Relaxed structures: Fe2Co2PtNi

Biaxial strain was applied to Fe2Co2PtNi in the (001) plane. Positive strain is tensile. The atoms and the rest of the lattice relaxed, so that the only stress is the imposed one.

Fe2Co2PtNi (P4mm), -2.4% biaxial strain in the (001) plane, spin-polarized, relaxed in PBE (VASP):
{"group": "P4mm", "cell": {"a": 2.8, "c": 9.194}, "sites": [["Co", "1b", 0.5, 0.5, 0.5261], ["Co", "1b", 0.5, 0.5, 0.8342], ["Fe", "1a", 0, 0, 0.6746], ["Fe", "1a", 0, 0, 0.9902], ["Ni", "1b", 0.5, 0.5, 0.1404], ["Pt", "1a", 0, 0, 0.3344]]}

Fe2Co2PtNi (P4mm), -1.2% biaxial strain in the (001) plane, spin-polarized, relaxed in PBE (VASP):
{"group": "P4mm", "cell": {"a": 2.835, "c": 9.008}, "sites": [["Co", "1b", 0.5, 0.5, 0.5257], ["Co", "1b", 0.5, 0.5, 0.8352], ["Fe", "1a", 0, 0, 0.6738], ["Fe", "1a", 0, 0, 0.9924], ["Ni", "1b", 0.5, 0.5, 0.1394], ["Pt", "1a", 0, 0, 0.3335]]}

Fe2Co2PtNi (P4mm), +2.4% biaxial strain in the (001) plane, other dimensions held, spin-polarized, relaxed in PBE (VASP):
{"group": "P4mm", "cell": {"a": 2.938, "c": 8.843}, "sites": [["Co", "1b", 0.5, 0.5, 0.5235], ["Co", "1b", 0.5, 0.5, 0.8362], ["Fe", "1a", 0, 0, 0.6724], ["Fe", "1a", 0, 0, 0.9957], ["Ni", "1b", 0.5, 0.5, 0.1395], ["Pt", "1a", 0, 0, 0.3327]]}
